Relaxed structures: Ge2Sb2Te5

Films of Ge2Sb2Te5 with (010) faces were cut to different thicknesses. Each has the bulk's composition, and bare surfaces. Indices refer to the conventional cell of the ordered crystal (Cm). The in-plane lattice was held at the bulk's, and all atoms relaxed.

The (010) surface of Ge2Sb2Te5 (Cm), 6.1 Å film, relaxed in PBE:
18
Lattice="9.8425 0.004 0 -0.1284 9.637 0 0 0 16.0603" pbc="T T F"
Te 0.842 6.882 6.229
Te 8.739 2.879 6.525
Te 6.62 8.766 6.526
Te 2.863 0.975 6.619
Te 4.772 4.831 6.555
Sb 8.024 5.817 6.636
Sb 1.86 3.873 6.759
Ge 3.957 7.535 6.824
Ge 0.029 9.534 6.806
Ge 8.943 2.718 9.236
Ge 5.014 4.717 9.254
Sb 6.717 8.694 9.301
Sb 3.167 0.996 9.424
Te 7.72 5.795 9.441
Te 9.757 0.015 9.506
Te 1.763 3.946 9.534
Te 3.754 7.695 9.535
Te 5.827 2.065 9.831

The (010) surface of Ge2Sb2Te5 (Cm), 9.2 Å film, relaxed in PBE:
27
Lattice="9.8425 0.004 0 -0.1284 9.637 0 0 0 19.1206" pbc="T T F"
Te 0.733 6.933 6.177
Te 2.72 0.917 6.517
Sb 7.887 5.913 6.522
Te 6.634 8.686 6.536
Sb 1.77 3.67 6.582
Te 8.794 2.998 6.703
Te 4.797 4.872 6.664
Ge 4.122 7.494 6.736
Ge 0.017 9.481 6.743
Te 9.774 0.039 9.56
Sb 3.183 1.058 9.56
Te 5.872 2.051 9.56
Ge 9.121 2.83 9.56
Te 1.873 4.008 9.56
Ge 5.067 4.72 9.56
Te 7.779 5.814 9.56
Te 3.726 7.718 9.56
Sb 6.727 8.66 9.56
Te 8.794 2.998 12.418
Ge 4.122 7.494 12.384
Ge 0.017 9.481 12.377
Sb 1.77 3.67 12.538
Te 4.797 4.872 12.457
Te 2.72 0.917 12.604
Sb 7.887 5.913 12.598
Te 6.634 8.686 12.585
Te 0.733 6.933 12.944

The (010) surface of Ge2Sb2Te5 (Cm), 12.2 Å film, relaxed in PBE:
36
Lattice="9.8425 0.004 0 -0.1284 9.637 0 0 0 22.1808" pbc="T T F"
Te 0.82 6.901 6.15
Te 8.758 2.889 6.438
Te 6.622 8.74 6.407
Te 2.83 0.97 6.47
Te 4.769 4.849 6.476
Sb 8.024 5.811 6.542
Sb 1.856 3.827 6.65
Ge 3.995 7.527 6.744
Ge 0.019 9.543 6.724
Ge 8.961 2.739 9.198
Ge 4.993 4.701 9.21
Sb 6.73 8.684 9.215
Sb 3.179 1.001 9.321
Te 7.682 5.786 9.381
Te 9.765 0.042 9.452
Te 1.759 3.961 9.453
Te 3.766 7.711 9.484
Te 5.84 2.053 9.681
Te 0.855 6.869 12.5
Te 8.751 2.894 12.697
Te 4.779 4.858 12.729
Te 6.616 8.781 12.727
Te 2.825 0.966 12.8
Sb 8.036 5.821 12.86
Sb 1.873 3.863 12.966
Ge 3.976 7.556 12.983
Ge 0.007 9.518 12.971
Ge 8.981 2.71 15.436
Ge 5.004 4.726 15.457
Sb 6.713 8.648 15.531
Sb 3.167 0.991 15.639
Te 9.754 0.032 15.705
Te 7.687 5.79 15.711
Te 3.772 7.706 15.743
Te 1.765 3.92 15.773
Te 5.806 2.084 16.031
